Relaxed structures: TaNb4C5

One point defect at a time was put into TaNb4C5: Ta-on-Nb antisite (site 1 of 2); Nb vacancy (site 2 of 2). The perfect cell has 40 atoms. Its lattice was held, and the atoms relaxed.

TaNb4C5 (R-3m), relaxed in r2SCAN+SOC:
{"group": "R-3m", "cell": {"a": 3.166, "c": 38.78}, "sites": [["C", "3b", 0, 0, 0.5], ["C", "6c", 0, 0, 0.0999], ["C", "6c", 0, 0, 0.3006], ["Nb", "6c", 0, 0, 0.2002], ["Nb", "6c", 0, 0, 0.4], ["Ta", "3a", 0, 0, 0]]}

A neutral Ta-on-Nb antisite (site 1 of 2) in TaNb4C5 (R-3m), 40-atom cell, relaxed in r2SCAN:
{"group": "R3m", "cell": {"a": 6.333, "c": 38.782}, "sites": [["C", "3a", 0, 0, 0.1], ["C", "3a", 0, 0, 0.3006], ["C", "3a", 0, 0, 0.5], ["C", "3a", 0, 0, 0.6994], ["C", "3a", 0, 0, 0.9001], ["C", "9b", 0.0001, 0.5, 0.5], ["C", "9b", 0.0024, 0.5012, 0.0997], ["C", "9b", 0.1667, 0.3334, 0.2334], ["C", "9b", 0.1668, 0.3335, 0.634], ["C", "9b", 0.1678, 0.3356, 0.0329], ["Nb", "3a", 0, 0, 0.2003], ["Nb", "3a", 0, 0, 0.5999], ["Nb", "3a", 0, 0, 0.7996], ["Nb", "9b", 0, 0.5, 0.4001], ["Nb", "9b", 0.0007, 0.5003, 0.7999], ["Nb", "9b", 0.0008, 0.5004, 0.6], ["Nb", "9b", 0.167, 0.3341, 0.5334], ["Ta", "3a", 0, 0, 0.0003], ["Ta", "3a", 0, 0, 0.4], ["Ta", "9b", 0.167, 0.334, 0.3332]]}

A neutral Ta-on-Nb antisite (site 1 of 2) in TaNb4C5 (R-3m), 40-atom cell, relaxed in PBEsol:
{"group": "R3m", "cell": {"a": 6.291, "c": 38.517}, "sites": [["C", "3a", 0, 0, 0.1996], ["C", "3a", 0, 0, 0.4], ["C", "3a", 0, 0, 0.6], ["C", "3a", 0, 0, 0.8004], ["C", "3a", 0, 0, 0], ["C", "9b", 0, 0.5, 0.6], ["C", "9b", 0.0002, 0.5001, 0.1995], ["C", "9b", 0.0018, 0.5009, 0.8003], ["C", "9b", 0.1667, 0.3334, 0.3334], ["C", "9b", 0.1676, 0.3352, 0.7335], ["Nb", "3a", 0, 0, 0.2998], ["Nb", "3a", 0, 0, 0.7003], ["Nb", "3a", 0, 0, 0.9001], ["Nb", "9b", 0.0005, 0.5002, 0.2999], ["Nb", "9b", 0.1667, 0.3334, 0.4333], ["Nb", "9b", 0.1669, 0.3338, 0.0334], ["Nb", "9b", 0.1669, 0.3338, 0.2333], ["Ta", "3a", 0, 0, 0.1], ["Ta", "3a", 0, 0, 0.4998], ["Ta", "9b", 0.0005, 0.5003, 0.5001]]}

A neutral Ta-on-Nb antisite (site 1 of 2) in TaNb4C5 (R-3m), 40-atom cell, relaxed in r2SCAN+SOC:
{"group": "R3m", "cell": {"a": 6.332, "c": 38.78}, "sites": [["C", "3a", 0, 0, 0.1994], ["C", "3a", 0, 0, 0.4], ["C", "3a", 0, 0, 0.5999], ["C", "3a", 0, 0, 0.8006], ["C", "3a", 0, 0, 0], ["C", "9b", 0, 0.5, 0.5999], ["C", "9b", 0.0002, 0.5001, 0.1993], ["C", "9b", 0.0024, 0.5012, 0.8004], ["C", "9b", 0.1667, 0.3334, 0.3334], ["C", "9b", 0.1679, 0.3358, 0.7336], ["Nb", "3a", 0, 0, 0.2997], ["Nb", "3a", 0, 0, 0.7004], ["Nb", "3a", 0, 0, 0.9001], ["Nb", "9b", 0.0007, 0.5004, 0.2999], ["Nb", "9b", 0.1667, 0.3333, 0.4333], ["Nb", "9b", 0.167, 0.334, 0.0334], ["Nb", "9b", 0.1671, 0.3341, 0.2333], ["Ta", "3a", 0, 0, 0.1], ["Ta", "3a", 0, 0, 0.4997], ["Ta", "9b", 0.0007, 0.5003, 0.5001]]}

A neutral Nb vacancy (site 2 of 2) in TaNb4C5 (R-3m), 40-atom cell, relaxed in r2SCAN:
{"group": "R3m", "cell": {"a": 6.333, "c": 38.782}, "sites": [["C", "3a", 0, 0, 0.2], ["C", "3a", 0, 0, 0.3993], ["C", "3a", 0, 0, 0.6003], ["C", "3a", 0, 0, 0.8006], ["C", "3a", 0, 0, 0.9996], ["C", "9b", 0.0002, 0.5001, 0.8007], ["C", "9b", 0.0009, 0.5004, 0.1996], ["C", "9b", 0.0065, 0.5033, 0.5994], ["C", "9b", 0.1673, 0.3347, 0.7332], ["C", "9b", 0.1703, 0.3405, 0.334], ["Nb", "3a", 0, 0, 0.0979], ["Nb", "3a", 0, 0, 0.7027], ["Nb", "3a", 0, 0, 0.8975], ["Nb", "9b", 0.0003, 0.5001, 0.2999], ["Nb", "9b", 0.0057, 0.5029, 0.1005], ["Nb", "9b", 0.0076, 0.5038, 0.9019], ["Nb", "9b", 0.1706, 0.3412, 0.0316], ["Ta", "3a", 0, 0, 0.5019], ["Ta", "9b", 0.1685, 0.3371, 0.8328]]}

A neutral Nb vacancy (site 2 of 2) in TaNb4C5 (R-3m), 40-atom cell, relaxed in PBEsol:
{"group": "R3m", "cell": {"a": 6.291, "c": 38.517}, "sites": [["C", "3a", 0, 0, 0.1007], ["C", "3a", 0, 0, 0.2998], ["C", "3a", 0, 0, 0.5003], ["C", "3a", 0, 0, 0.6995], ["C", "3a", 0, 0, 0.8997], ["C", "9b", 0.001, 0.5005, 0.1002], ["C", "9b", 0.0054, 0.5027, 0.4996], ["C", "9b", 0.1667, 0.3334, 0.0329], ["C", "9b", 0.167, 0.334, 0.6335], ["C", "9b", 0.1691, 0.3381, 0.2336], ["Nb", "3a", 0, 0, 0.4017], ["Nb", "3a", 0, 0, 0.6019], ["Nb", "3a", 0, 0, 0.7979], ["Nb", "9b", 0.0064, 0.5032, 0.8015], ["Nb", "9b", 0.1668, 0.3335, 0.5334], ["Nb", "9b", 0.1686, 0.3373, 0.7331], ["Nb", "9b", 0.1698, 0.3395, 0.9317], ["Ta", "3a", 0, 0, 0.9985], ["Ta", "9b", 0.0027, 0.5013, 0.0003]]}

A neutral Nb vacancy (site 2 of 2) in TaNb4C5 (R-3m), 40-atom cell, relaxed in r2SCAN+SOC:
{"group": "R3m", "cell": {"a": 6.332, "c": 38.78}, "sites": [["C", "3a", 0, 0, 0.1007], ["C", "3a", 0, 0, 0.3], ["C", "3a", 0, 0, 0.5004], ["C", "3a", 0, 0, 0.6993], ["C", "3a", 0, 0, 0.8997], ["C", "9b", 0.0013, 0.5007, 0.1001], ["C", "9b", 0.0071, 0.5036, 0.4994], ["C", "9b", 0.1668, 0.3335, 0.0327], ["C", "9b", 0.1671, 0.3342, 0.6338], ["C", "9b", 0.1699, 0.3398, 0.2339], ["Nb", "3a", 0, 0, 0.4021], ["Nb", "3a", 0, 0, 0.6025], ["Nb", "3a", 0, 0, 0.7973], ["Nb", "9b", 0.0079, 0.5039, 0.8018], ["Nb", "9b", 0.1668, 0.3336, 0.5335], ["Nb", "9b", 0.1695, 0.339, 0.7328], ["Nb", "9b", 0.1705, 0.341, 0.9314], ["Ta", "3a", 0, 0, 0.9981], ["Ta", "9b", 0.0038, 0.5019, 0.0006]]}
